Relaxed structures: Co3Pd2

The amount of Ir in Co3Pd2 was varied, by putting it in place of one Co atom (site 2 of 4) in cells of 30 and 10 atoms. In each cell the atoms and the lattice relaxed.

Co3Pd2 (P-6m2), spin-polarized, relaxed in r2SCAN:
{"group": "P-6m2", "cell": {"a": 2.644, "c": 20.954}, "sites": [["Co", "1d", "1/3", "2/3", 0.5], ["Co", "1e", "2/3", "1/3", 0], ["Co", "2h", "1/3", "2/3", 0.3178], ["Co", "2i", "2/3", "1/3", 0.4078], ["Pd", "2h", "1/3", "2/3", 0.1012], ["Pd", "2i", "2/3", "1/3", 0.2165]]}

Co3Pd2 (P-6m2), spin-polarized, relaxed in HSE06:
{"group": "P-6m2", "cell": {"a": 2.725, "c": 20.98}, "sites": [["Co", "1d", "1/3", "2/3", 0.5], ["Co", "1e", "2/3", "1/3", 0], ["Co", "2h", "1/3", "2/3", 0.314], ["Co", "2i", "2/3", "1/3", 0.4053], ["Pd", "2h", "1/3", "2/3", 0.1012], ["Pd", "2i", "2/3", "1/3", 0.2142]]}

Ir substituting for Co (site 2 of 4) in Co3Pd2 (P-6m2), 5.56% Ir, spin-polarized, relaxed in r2SCAN:
{"group": "P-62m", "cell": {"a": 4.584, "c": 21.088}, "sites": [["Co", "2c", "1/3", "2/3", 0], ["Co", "2e", 0, 0, 0.4084], ["Co", "3g", 0, 0.6675, 0.5], ["Co", "4h", "1/3", "2/3", 0.4086], ["Co", "6i", 0, 0.6657, 0.3192], ["Ir", "1a", 0, 0, 0], ["Pd", "2e", 0, 0, 0.219], ["Pd", "4h", "1/3", "2/3", 0.2187], ["Pd", "6i", 0, 0.6645, 0.1045]]}

Ir substituting for Co (site 2 of 4) in Co3Pd2 (P-6m2), 5.56% Ir, spin-polarized, relaxed in PBEsol:
{"group": "P-62m", "cell": {"a": 4.529, "c": 20.954}, "sites": [["Co", "2c", "1/3", "2/3", 0], ["Co", "2e", 0, 0, 0.4083], ["Co", "3g", 0, 0.6667, 0.5], ["Co", "4h", "1/3", "2/3", 0.4083], ["Co", "6i", 0, 0.6665, 0.3186], ["Ir", "1a", 0, 0, 0], ["Pd", "2e", 0, 0, 0.2182], ["Pd", "4h", "1/3", "2/3", 0.2179], ["Pd", "6i", 0, 0.665, 0.1042]]}

Ir substituting for Co (site 2 of 4) in Co3Pd2 (P-6m2), 16.7% Ir, spin-polarized, relaxed in r2SCAN:
10
Lattice="2.6602 0 0 -1.3301 2.3038 0 0 0 21.2025" pbc="T T T"
Ir 1.33 0.768 0
Pd 0 1.536 2.302
Pd 1.33 0.768 4.706
Co 0 1.536 6.808
Co 1.33 0.768 8.683
Co 0 1.536 10.601
Co 1.33 0.768 12.519
Co 0 1.536 14.394
Pd 1.33 0.768 16.497
Pd 0 1.536 18.9

Ir substituting for Co (site 2 of 4) in Co3Pd2 (P-6m2), 16.7% Ir, spin-polarized, relaxed in PBEsol:
10
Lattice="2.6332 0 0 -1.3166 2.2804 0 0 0 21.0693" pbc="T T T"
Ir 1.317 0.76 0
Pd 0 1.52 2.28
Pd 1.317 0.76 4.657
Co 0 1.52 6.751
Co 1.317 0.76 8.622
Co 0 1.52 10.535
Co 1.317 0.76 12.447
Co 0 1.52 14.319
Pd 1.317 0.76 16.413
Pd 0 1.52 18.789

Ir substituting for Co (site 2 of 4) in Co3Pd2 (P-6m2), 16.7% Ir, spin-polarized, relaxed in HSE06:
10
Lattice="2.7228 0 0 -1.3614 2.358 0 0 0 21.2939" pbc="T T T"
Ir 1.361 0.786 0
Pd 0 1.572 2.271
Pd 1.361 0.786 4.646
Co 0 1.572 6.74
Co 1.361 0.786 8.657
Co 0 1.572 10.647
Co 1.361 0.786 12.637
Co 0 1.572 14.554
Pd 1.361 0.786 16.648
Pd 0 1.572 19.023
